Computed properties of Li6CoSb2 (P-62m)

Li6CoSb2 was modelled from Li6CoBi2 (P-62m; itself made from Hf6CoBi2 by substitution) by replacing Bi by Sb.

PBEsol: plane-wave DFT (VASP), gave the structure
PET-OMat-S: machine-learned potential, relaxed for itself

Computing times, on virtual CPUs of a shared server
Method | k-points | Work | Runs | Total CPU time
PBEsol (VASP) | 4×4×10 | 6 cells of 9 atoms, relaxed | 50 | 2.6 h
PET-OMat-S | n/a | 6 cells of 9 atoms, relaxed, some with phonons and elastic constants | 145 | 0.9 min
This crystal was computed as one of a series. A total includes any relaxation, mostly from another method's geometry, and further runs for band edges, spin states, other properties or references, whose cells and meshes can differ.

A machine-learned potential finds that this structure, once disturbed, distorts and gains at least 33 meV per atom. In a related crystal, the density of states at E_F still moved on a denser k-mesh. The density of states is a broadened average over interpolated bands, and can be 20% or more from the value at the Fermi level itself. Bulk Li6CoSb2 was computed with parallel spins. At its relaxed geometry under PBEsol, one antiparallel start ends about 105 meV per magnetic atom higher, and no other order was tried.

The crystal is hexagonal (P-62m). Its primitive cell in extended XYZ format, in Å:
9
Lattice="7.7866 0 0 -3.8933 6.7434 0 0 0 2.9782" pbc="T T T"
Li 5.016 0 1.489
Li 1.385 2.399 1.489
Li -2.508 4.344 1.489
Li 2.183 0 0
Li 2.802 4.853 0
Li -1.092 1.891 0
Co 0 0 1.489
Sb 0 4.496 0
Sb 3.893 2.248 0

Property | Method and value
Formation energy (eV/atom) | PBEsol gives −0.140, PET-OMat-S gives −0.178
Spin moment per atom (μB) | PBEsol gives 0.09
Volume per atom (Å³) | PBEsol gives 17.38, PET-OMat-S gives 17.95
Bulk modulus (GPa) | PET-OMat-S gives 32
Density of states at E_F (states/eV per atom) | PBEsol gives 0.61

It has no band gap in PBEsol, and the states at the Fermi level are mainly Co d.

At 0 K, PET-OMat-S finds it unstable, with imaginary vibration in a supercell of 36 atoms (down to 148i cm⁻¹).